Computed properties of Mo2RuN3 (Cmc21)

Mo2RuN3 was modelled from Mo2CrN3 (Cmc21; itself made from MoN by substitution) by replacing Cr by Ru.

We optimised the atoms and lattice with plane-wave PBEsol, keeping the symmetry. For comparison we relaxed it with the machine-learned potential MACE-MPA-0 and r2SCAN.

Computing times, on virtual CPUs of a shared Intel Xeon (Granite Rapids) server
Method | k-points | One run
PBEsol | 10×6×10 | 2.5 min on 2 CPUs
r2SCAN | 10×6×10 | 2.2 min on 2 CPUs
MACE-MPA-0 | n/a | under 1 s on 1 CPU
One run is the wall time to compute the 12-atom cell from scratch, at fixed geometry with those k-points, plus any analysis of its bands, orbitals and charges, which differs between methods.

The density of states is a broadened average over interpolated bands, and can be 20% or more from the value at the Fermi level itself.

The crystal is orthorhombic (Cmc21). Its primitive cell in extended XYZ format, in Å:
12
Lattice="-2.8526 0 0 0 0 -5.5211 -1.4263 -7.4217 0" pbc="T T T"
N -2.853 -6.627 -4.103
N -1.426 -5.779 -1.459
N -1.426 -4.125 -4.189
N -2.853 -3.297 -1.428
N -2.853 -1.643 -4.22
N -1.426 -0.795 -1.343
Ru -2.853 -4.942 -2.695
Ru -1.426 -2.48 -5.456
Mo -2.853 -0.131 -2.777
Mo -1.426 -7.291 -0.017
Mo -2.853 -4.992 -5.48
Mo -1.426 -2.43 -2.72

At 0 K, MACE-MPA-0 finds a vibration that is very soft or unstable.

Property | Method and value
Formation energy (eV/atom) | PBEsol gives −0.265, MACE-MPA-0 gives −0.087, r2SCAN gives −0.195
Volume per atom (Å³) | PBEsol gives 9.74, MACE-MPA-0 gives 9.82, r2SCAN gives 9.97
Bulk modulus (GPa) | MACE-MPA-0 gives 342
Density of states within 0.4 eV of E_F (states/eV per atom) | PBEsol gives 0.52, r2SCAN gives 0.46

It has no band gap in PBEsol, and the states at the Fermi level are mainly Mo d and Ru d.